Computed properties of V2Se3 (Cm)

The starting structure is a calculated one from the Alexandria database (agm002245305).

PBEsol: plane-wave DFT (our DFT code), gave the structure
MACE-MPA-0: machine-learned potential, relaxed for itself
r2SCAN: meta-GGA DFT (our DFT code), relaxed for itself

Computing times, on virtual CPUs of a shared AMD EPYC server
Method | k-points | One run
PBEsol (our DFT code) | 7×7×6 | 1.8 min on 1 CPU
r2SCAN (our DFT code) | 7×7×6 | 1.9 min on 1 CPU
HSE06 (our DFT code) | 4×4×3 | 1.8 min on 2 CPUs
HSE06 (VASP) | 4×4×3 | not given
MACE-MPA-0 | n/a | under 1 s on 1 CPU
PBEsol+DMFT (w2dynamics) | 6×6×6 | not given
One run is the wall time to compute the 10-atom cell from scratch, at fixed geometry with those k-points, plus any analysis of its bands, orbitals and charges, which differs between methods. DMFT's k-points and times are for primitive cells, which can have fewer atoms, and one run covers its bands and all the iterations of its loop.

A review of the runs doubts the band gap and formation energy from r2SCAN (our DFT code), as a missing or small moment may come from starting with too little spin, or none.

The crystal is monoclinic (Cm). Its primitive cell in JSON:
{"lattice_angstrom": [[5.9636, 0.007, -0.0129], [-2.9586, 5.178, -0.0075], [-1.0638, -1.8415, 5.7726]], "species": ["V", "V", "V", "V", "Se", "Se", "Se", "Se", "Se", "Se"], "fractional": [[0.0003, 0.0153, 0.0147], [0.114, 0.8614, 0.571], [0.2679, 0.7477, 0.0147], [0.5177, 0.265, 0.9997], [0.005, 0.441, 0.2426], [0.1639, 0.2784, 0.7566], [0.3799, 0.1272, 0.3219], [0.5311, 0.9113, 0.7566], [0.6936, 0.7523, 0.2426], [0.8235, 0.5709, 0.76]]}

Property | Method and value
Band gap (eV) | PBEsol gives 0.00, r2SCAN gives 0.22
Formation energy (eV/atom) | PBEsol gives −0.686, MACE-MPA-0 gives −0.628, r2SCAN gives −0.763
Volume per atom (Å³) | PBEsol gives 17.82, MACE-MPA-0 gives 20.33, r2SCAN gives 18.98
Bulk modulus (GPa) | PBEsol gives 74, MACE-MPA-0 gives 30, r2SCAN gives 62

It has no band gap in PBEsol, and the states at the Fermi level are mainly V d. Dynamical mean-field theory (PBEsol+DMFT in w2dynamics; U = 4.9 eV and J = 0.64 eV on V d; a static U of 3 eV on Se p) describes the paramagnet at 600 K. Such results depend on U and J, and some true Mott insulators stay metals. The paramagnet is a Fermi liquid. It has a mass enhancement of 1.8 and unscreened d moments of up to 0.8 μB.

At 0 K, PBEsol finds no imaginary vibration at the zone centre.